Relaxed structures: CaCo6Sb4

One point defect at a time was put into CaCo6Sb4: Co vacancy (11-fold site); Co vacancy (10-fold site). The perfect cell has 33 atoms. Its lattice was held, and the atoms relaxed.

CaCo6Sb4 (P-6m2), spin-polarized, relaxed in r2SCAN:
{"group": "P-6m2", "cell": {"a": 7.189, "c": 4.039}, "sites": [["Ca", "1a", 0, 0, 0], ["Co", "3j", 0.5452, 0.0903, 0], ["Co", "3k", 0.2124, 0.4247, 0.5], ["Sb", "1c", "1/3", "2/3", 0], ["Sb", "3k", 0.3675, 0.1838, 0.5]]}

A neutral Co vacancy (11-fold site) in CaCo6Sb4 (P-6m2), 33-atom cell, spin-polarized, relaxed in r2SCAN:
32
Lattice="7.1888 0 4.0394 -3.5944 6.2257 4.0394 -3.5944 -6.2257 4.0394" pbc="T T T"
Co 1.403 -3.297 4.044
Sb -3.545 -2.104 4.039
Sb 3.639 -2.04 4.034
Co 3.604 0.583 4.017
Sb -0.008 4.094 4.044
Ca -0.001 0.078 4.051
Co -3.6 0.566 4.064
Co -2.297 2.813 4.062
Sb -1.608 -5.081 5.969
Sb 1.575 -5.046 5.964
Co 3.583 -3.558 6.02
Sb -0.002 -2.29 5.972
Co -4.898 -1.315 6.05
Co 4.91 -1.311 6.048
Co 1.309 4.923 6.029
Co -3.598 -3.596 6.07
Co -2.316 -1.323 6.098
Co 2.284 -1.326 6.068
Sb -5.207 1.147 6.146
Sb 1.981 1.137 6.065
Sb 5.207 1.144 6.059
Co -0.015 2.631 6.09
Sb -3.593 3.933 6.149
Sb 3.6 3.941 6.053
Co -1.285 4.892 6.059
Sb -2.031 1.159 6.154
Co -1.28 -3.42 8.044
Co 1.304 -3.391 8.055
Ca 0.053 -0.031 8.079
Co -3.632 0.434 8.074
Co 2.321 2.819 8.114
Ca 3.526 6.187 8.067

A neutral Co vacancy (11-fold site) in CaCo6Sb4 (P-6m2), 33-atom cell, spin-polarized, relaxed in PBEsol:
32
Lattice="7.1449 0 3.8595 -3.5725 6.1877 3.8595 -3.5725 -6.1877 3.8595" pbc="T T T"
Sb 3.56 -2.048 3.85
Co 1.343 -3.27 3.857
Sb -3.372 -2.178 3.859
Ca -0.002 0.033 3.869
Co -3.567 0.422 3.861
Co 3.561 0.488 3.851
Co -2.215 2.86 3.867
Sb -0.019 4.128 3.869
Co 3.552 -3.63 5.74
Co -4.877 -1.311 5.71
Co 4.912 -1.262 5.744
Sb -1.586 -5.018 5.758
Sb 1.532 -5.012 5.769
Co -3.596 -3.622 5.835
Sb 0.011 -2.298 5.776
Co -2.226 -1.261 5.839
Sb -5.149 1.139 5.803
Sb 2.014 1.15 5.799
Sb -2.038 1.179 5.809
Sb 5.126 1.166 5.789
Co -0.001 2.562 5.793
Sb -3.592 3.882 5.821
Sb 3.584 3.869 5.78
Co -1.36 4.91 5.789
Co 1.353 4.907 5.786
Co 2.27 -1.308 5.868
Co -1.363 -3.327 7.687
Co 1.424 -3.309 7.717
Ca -0.006 0.003 7.719
Co -3.641 0.472 7.722
Ca 3.543 6.173 7.71
Co 2.2 2.844 7.751

A neutral Co vacancy (10-fold site) in CaCo6Sb4 (P-6m2), 33-atom cell, spin-polarized, relaxed in r2SCAN:
32
Lattice="7.1888 0 4.0394 -3.5944 6.2257 4.0394 -3.5944 -6.2257 4.0394" pbc="T T T"
Sb 3.565 -2.058 4.039
Ca 0.016 -0.009 4.039
Co -1.325 -3.384 4.056
Co 3.587 0.566 4.053
Co -2.297 2.814 4.068
Sb -3.681 -2.05 4.155
Co -0.016 2.697 6.001
Co -1.328 4.88 6.003
Co 1.325 4.851 6.019
Sb -1.603 -5.104 6.056
Sb 1.629 -5.091 6.059
Co -3.554 -3.636 6.067
Co 3.651 -3.573 6.099
Sb 0.024 -2.285 6.062
Co -2.223 -1.329 6.051
Co 2.298 -1.29 6.115
Co 4.845 -1.334 6.117
Sb -5.17 1.061 6.06
Sb -1.98 1.118 6.058
Sb 1.979 1.186 6.058
Sb 5.23 1.156 6.061
Sb -3.632 3.919 6.06
Sb 3.685 3.947 6.058
Sb -3.66 -2.013 7.963
Co 3.603 0.582 8.05
Co -1.326 -3.387 8.063
Co 1.29 -3.44 8.052
Ca 0.012 0.014 8.075
Co -3.565 0.603 8.106
Co -2.291 2.836 8.065
Co 2.274 2.837 8.079
Ca 3.588 6.208 8.082

A neutral Co vacancy (10-fold site) in CaCo6Sb4 (P-6m2), 33-atom cell, spin-polarized, relaxed in PBEsol:
32
Lattice="7.1449 0 3.8595 -3.5725 6.1877 3.8595 -3.5725 -6.1877 3.8595" pbc="T T T"
Ca -0.005 -0.024 0.024
Co -1.411 -3.324 3.867
Ca -0.002 0.001 3.859
Co 3.574 0.451 3.86
Co -2.229 2.837 3.897
Co -0.012 2.596 5.735
Co 1.351 4.871 5.736
Sb -1.548 -5.039 5.799
Sb 1.593 -5.045 5.789
Co -3.543 -3.629 5.791
Co 3.602 -3.606 5.842
Sb 0.017 -2.328 5.78
Co -2.201 -1.305 5.787
Co 2.235 -1.263 5.792
Co 4.89 -1.287 5.844
Sb -5.122 1.069 5.802
Sb -2.01 1.142 5.794
Sb 2.013 1.197 5.764
Sb 5.151 1.169 5.784
Sb -3.602 3.847 5.815
Sb 3.658 3.901 5.776
Co -1.361 4.884 5.787
Sb -3.671 -2.001 7.632
Co 1.357 -3.37 7.687
Co -1.399 -3.304 7.712
Ca 0.018 0.016 7.695
Co 3.573 0.512 7.681
Co 2.223 2.842 7.719
Co -2.176 2.867 7.718
Sb 0.032 4.107 7.719
Sb 3.47 -2.008 7.806
Co -3.548 0.509 7.751
